Ag2Li2OI2 (I4/mmm)

Ag2Li2OI2 was modelled from Na2Li2OI2 (I4/mmm; itself made from Na4OBr2 by substitution) by replacing Na by Ag.

How was it computed?
PBEsol: plane-wave DFT (VASP), gave the structure
HSE06@PBE: hybrid DFT (GPAW), at the PBEsol geometry
SevenNet-0: machine-learned potential, relaxed for itself

Computing times, on virtual CPUs of a shared server
Method | k-points | One run
PBEsol (VASP) | 6×6×6 | not given
mBJ (VASP) | 6×6×6 | not given
HSE06@PBE (GPAW) | 3×3×3 | 3.6 min on 2 CPUs
SevenNet-0 | n/a | under 1 s on 1 CPU
One run is the wall time to compute the 7-atom cell from scratch, at fixed geometry with those k-points, plus any analysis of its bands, orbitals and charges, which differs between methods.

A machine-learned potential finds that this structure, once disturbed, distorts and gains at least 7 meV per atom. The HSE06@PBE k-mesh misses a band edge, which was reached by a step of 0.31 eV along the PBEsol bands. Spin-orbit coupling is left out of the properties listed below, though the crystal holds I. The formation energy's elemental references include the I2 molecule.

Where are the atoms?
data_Ag2Li2OI2
_symmetry_space_group_name_H-M 'I4/mmm'
_symmetry_Int_Tables_number 139
_cell_length_a 4.523
_cell_length_b 4.523
_cell_length_c 14.109
_cell_angle_alpha 90
_cell_angle_beta 90
_cell_angle_gamma 90
loop_
_atom_site_label
_atom_site_fract_x
_atom_site_fract_y
_atom_site_fract_z
Li1 0 0 0.1329
O1 0 0 0
Ag1 0 0.5 0
I1 0 0 0.3416

What does the calculation predict?
Property | Method and value
Band gap (eV) | PBEsol gives 0.78, HSE06@PBE gives 2.15
Formation energy (eV/atom) | PBEsol gives −0.849, SevenNet-0 gives −0.821
Volume per atom (Å³) | PBEsol gives 20.61, SevenNet-0 gives 22.41
Harmonic-mean electron mass (m_e) | PBEsol gives 0.232
Harmonic-mean hole mass (m_e) | PBEsol gives 0.63

In PBEsol the gap is indirect; the valence edge is mainly Ag d, O p and I p.

What is known of its stability?
At 0 K, SevenNet-0 finds it unstable, with imaginary vibration at the zone centre (down to 43i cm⁻¹).